Relaxed structures: Y3AsTe2

One point defect at a time was put into Y3AsTe2: As vacancy; Te vacancy. The perfect cell has 54 atoms. Its lattice was held, and the atoms relaxed.

A neutral As vacancy in Y3AsTe2 (P-3m1), 54-atom cell, relaxed in r2SCAN:
{"group": "R-3m", "cell": {"a": 12.738, "c": 31.992}, "sites": [["As", "6c", 0, 0, 0.3338], ["As", "18f", 0, 0.3327, 0], ["Te", "18h", 0.1103, 0.5551, 0.4413], ["Te", "18h", 0.1106, 0.2211, 0.109], ["Te", "18h", 0.1109, 0.2217, 0.4421], ["Y", "3b", 0, 0, 0.5], ["Y", "6c", 0, 0, 0.1673], ["Y", "18g", 0, 0.3346, 0.5], ["Y", "18h", 0.1087, 0.5543, 0.2866], ["Y", "18h", 0.11, 0.555, 0.9534], ["Y", "18h", 0.1107, 0.5554, 0.6192]]}

A neutral As vacancy in Y3AsTe2 (P-3m1), 54-atom cell, relaxed in PBEsol:
{"group": "R-3m", "cell": {"a": 12.564, "c": 31.561}, "sites": [["As", "6c", 0, 0, 0.3338], ["As", "18f", 0, 0.3323, 0], ["Te", "18h", 0.1105, 0.221, 0.1087], ["Te", "18h", 0.1105, 0.5553, 0.4411], ["Te", "18h", 0.1109, 0.2219, 0.4419], ["Y", "3b", 0, 0, 0.5], ["Y", "6c", 0, 0, 0.1675], ["Y", "18g", 0, 0.3345, 0.5], ["Y", "18h", 0.1093, 0.5547, 0.6185], ["Y", "18h", 0.1094, 0.5547, 0.2861], ["Y", "18h", 0.1102, 0.5551, 0.9529]]}

A neutral Te vacancy in Y3AsTe2 (P-3m1), 54-atom cell, relaxed in r2SCAN:
{"group": "R3m", "cell": {"a": 12.738, "c": 31.992}, "sites": [["As", "9b", 0.2204, 0.1102, 0.2776], ["As", "9b", 0.221, 0.442, 0.2793], ["As", "9b", 0.2219, 0.111, 0.9446], ["Te", "3a", 0, 0, 0.0529], ["Te", "3a", 0, 0, 0.7216], ["Te", "9b", 0.1037, 0.5519, 0.8333], ["Te", "9b", 0.1106, 0.2212, 0.8352], ["Te", "9b", 0.1108, 0.2216, 0.504], ["Te", "18c", 0.0027, 0.3339, 0.0535], ["Y", "3a", 0, 0, 0.2303], ["Y", "3a", 0, 0, 0.5658], ["Y", "3a", 0, 0, 0.8977], ["Y", "9b", 0.1081, 0.554, 0.6582], ["Y", "9b", 0.1092, 0.2184, 0.3267], ["Y", "9b", 0.1094, 0.5547, 0.3259], ["Y", "9b", 0.1936, 0.0968, 0.4398], ["Y", "9b", 0.2185, 0.4371, 0.4441], ["Y", "9b", 0.2216, 0.4433, 0.7773], ["Y", "18c", 0.0012, 0.3345, 0.8978]]}

A neutral Te vacancy in Y3AsTe2 (P-3m1), 54-atom cell, relaxed in PBEsol:
{"group": "R3m", "cell": {"a": 12.564, "c": 31.561}, "sites": [["As", "9b", 0.1087, 0.5544, 0.0541], ["As", "9b", 0.1099, 0.2199, 0.7225], ["As", "9b", 0.111, 0.222, 0.0554], ["Te", "3a", 0, 0, 0.2789], ["Te", "3a", 0, 0, 0.9474], ["Te", "9b", 0.2189, 0.4377, 0.4999], ["Te", "9b", 0.2208, 0.1104, 0.4962], ["Te", "9b", 0.2215, 0.1108, 0.1644], ["Te", "18c", 0.0012, 0.3318, 0.6135], ["Y", "3a", 0, 0, 0.1026], ["Y", "3a", 0, 0, 0.4343], ["Y", "3a", 0, 0, 0.7709], ["Y", "9b", 0.1018, 0.2036, 0.5586], ["Y", "9b", 0.106, 0.553, 0.8889], ["Y", "9b", 0.1094, 0.5547, 0.5563], ["Y", "9b", 0.2193, 0.1097, 0.6734], ["Y", "9b", 0.2208, 0.4416, 0.6749], ["Y", "9b", 0.2213, 0.4427, 0.0069], ["Y", "18c", 0.0009, 0.334, 0.4361]]}
